Crystal record: CuZnCdScS4 (I-4)

This crystal was built from CuZn2GaS4 (I-42m) by replacing Ga by Sc, then replacing 50% of the Zn by Cd in an ordered pattern.

The geometry is from PBEsol (Quantum ESPRESSO, 45 Ry cutoff) under symmetry constraints. Single-point runs followed with SCAN (VASP). Values from the machine-learned potential PET-OMat-S+D3(BJ) and PBE (GPAW) follow a separate relaxation.

Computing times, on virtual CPUs of a shared server
Method | k-points | One run
PBEsol (Quantum ESPRESSO) | 6×6×6 | 2.7 min on 6 CPUs
PBE (GPAW) | 6×6×6 | not given
SCAN (VASP) | 6×6×6 | not given
PET-OMat-S+D3(BJ) | n/a | under 1 s on 1 CPU
One run is the wall time to compute the 8-atom cell from scratch, at fixed geometry with those k-points, plus any analysis of its bands, orbitals and charges, which differs between methods.

The formation energy's elemental references include the S8 molecule.

The crystal is tetragonal (I-4). Its primitive cell in POSCAR format:
CuZnCdScS4
1.0
-2.7491 2.7491 5.5521
2.7491 -2.7491 5.5521
2.7491 2.7491 -5.5521
S Cu Cd Zn Sc
4 1 1 1 1
Direct
0.6018 0.6328 0.4761
0.3672 0.8433 0.969
0.1567 0.1257 0.5239
0.8743 0.3982 0.031
0.5 0.5 0
0.75 0.25 0.5
0.25 0.75 0.5
0 0 0

Sc has 4 S at 2.44 Å; Zn has 4 S at 2.32 Å; Cd has 4 S at 2.52 Å.

Property | Method and value
Band gap (eV) | PBEsol gives 1.67, SCAN gives 1.97, PBE gives 1.56
Formation energy (eV/atom) | PBEsol gives −0.935, PET-OMat-S+D3(BJ) gives −0.975, PBE gives −0.941
Volume per atom (Å³) | PBEsol gives 20.98, PET-OMat-S+D3(BJ) gives 21.25, PBE gives 22.07
Bulk modulus (GPa) | PET-OMat-S+D3(BJ) gives 73

In PBEsol the gap is nearly direct; the valence edge is mainly Cu d and S p.

At 0 K, PBEsol in the program GPAW finds no imaginary vibration at the zone centre.